Relaxed structures: PdAgO2

One point defect at a time was put into PdAgO2: Pd vacancy (4-fold site); Pd vacancy (6-fold site). The perfect cell has 24 atoms. Its lattice was held, and the atoms relaxed.

A neutral Pd vacancy (4-fold site) in PdAgO2 (P2/m), 24-atom cell, relaxed in r2SCAN:
23
Lattice="6.2047 3.0207 0.0143 2.9219 -3.0207 -5.627 -3.2829 3.0207 -5.6412" pbc="T T T"
Ag 5.71 2.998 -11.194
O 2.796 1.683 -9.77
O 0.266 -0.026 -9.287
Pd 1.28 1.51 -8.448
Ag 4.383 3.021 -8.44
O 2.357 -0.007 -7.649
O 2.295 3.047 -7.608
O -0.235 1.338 -7.126
O 6.129 1.504 -6.907
Ag 3.055 3.044 -5.687
Pd 6.045 -0.06 -5.609
Ag 2.922 0 -5.627
Pd -0.201 0.06 -5.645
O -0.281 1.434 -4.262
O 5.919 1.517 -4.332
O 3.487 0.007 -3.605
O 3.52 3.031 -3.643
Ag 1.285 2.83 -3.538
Pd 4.556 1.529 -2.82
Pd 4.57 4.513 -2.792
Ag 1.637 0.191 -2.089
O 5.607 3.01 -1.97
O 3.203 1.586 -1.365

A neutral Pd vacancy (4-fold site) in PdAgO2 (P2/m), 24-atom cell, relaxed in PBEsol:
23
Lattice="6.1562 3.0166 -0.0132 2.9238 -3.0166 -5.5957 -3.2324 3.0166 -5.5826" pbc="T T T"
O 2.886 1.702 -9.653
O 0.251 -0.029 -9.209
Pd 1.308 1.508 -8.387
Ag 4.386 3.017 -8.394
O 2.373 -0.02 -7.608
O 2.365 3.046 -7.565
O -0.271 1.314 -7.121
O 6.101 1.477 -6.878
Ag 2.924 0 -5.596
Pd 6.063 -0.047 -5.567
Ag 8.938 -0.026 -5.562
Ag 3.065 3.042 -5.642
Pd 5.941 3.064 -5.638
O -0.396 1.512 -4.329
O 5.902 1.539 -4.326
O 3.475 0.02 -3.584
Ag 1.258 2.67 -3.615
O 3.457 3.005 -3.598
Pd 4.562 1.529 -2.817
Pd 4.518 4.505 -2.792
Ag 1.666 0.347 -1.981
O 5.623 3.028 -2.011
O 3.32 1.505 -1.267

A neutral Pd vacancy (6-fold site) in PdAgO2 (P2/m), 24-atom cell, relaxed in r2SCAN:
23
Lattice="6.2047 3.0207 0.0143 2.9219 -3.0207 -5.627 -3.2829 3.0207 -5.6412" pbc="T T T"
O 2.85 1.497 -10.071
O 0.064 -0.168 -9.283
Ag 4.339 -0.034 -8.416
Pd 7.456 1.527 -8.415
Ag 4.383 3.021 -8.44
O 2.421 -0.15 -7.584
O 2.497 3.189 -7.612
O 6.072 1.529 -6.93
O -0.289 1.524 -6.825
Pd 6.082 -0.021 -5.653
Ag 2.922 0 -5.627
Pd -0.181 3.021 -5.634
Pd 5.966 3.042 -5.586
Ag 2.923 3.084 -5.624
Ag 2.92 5.978 -5.63
O -0.289 1.526 -4.26
O 5.976 1.491 -4.309
O 3.423 0.15 -3.67
O 3.435 3.014 -3.598
Ag 1.505 0.034 -2.838
Pd 4.592 1.493 -2.825
O 5.691 3.028 -2.015
O 3.211 1.495 -1.367

A neutral Pd vacancy (6-fold site) in PdAgO2 (P2/m), 24-atom cell, relaxed in PBEsol:
23
Lattice="6.1562 3.0166 -0.0132 2.9238 -3.0166 -5.5957 -3.2324 3.0166 -5.5826" pbc="T T T"
O 2.808 1.498 -10.004
O 0.096 -0.16 -9.202
Ag 4.347 -0.037 -8.361
Pd 7.438 1.524 -8.381
Ag 4.386 3.017 -8.394
O 2.519 3.176 -7.572
O 2.45 -0.139 -7.544
O 6.079 1.527 -6.893
O -0.192 1.518 -6.77
Ag 2.924 0 -5.596
Pd 6.053 -0.021 -5.636
Pd -0.154 3.017 -5.589
Pd 5.951 3.037 -5.569
Ag 2.932 3.09 -5.598
Ag 2.916 5.96 -5.593
O 5.925 1.489 -4.312
O -0.277 1.523 -4.232
O 3.398 0.139 -3.648
O 3.405 3.012 -3.58
Ag 1.501 0.037 -2.831
Pd 4.566 1.493 -2.823
O 5.675 3.021 -2.029
O 3.201 1.493 -1.363
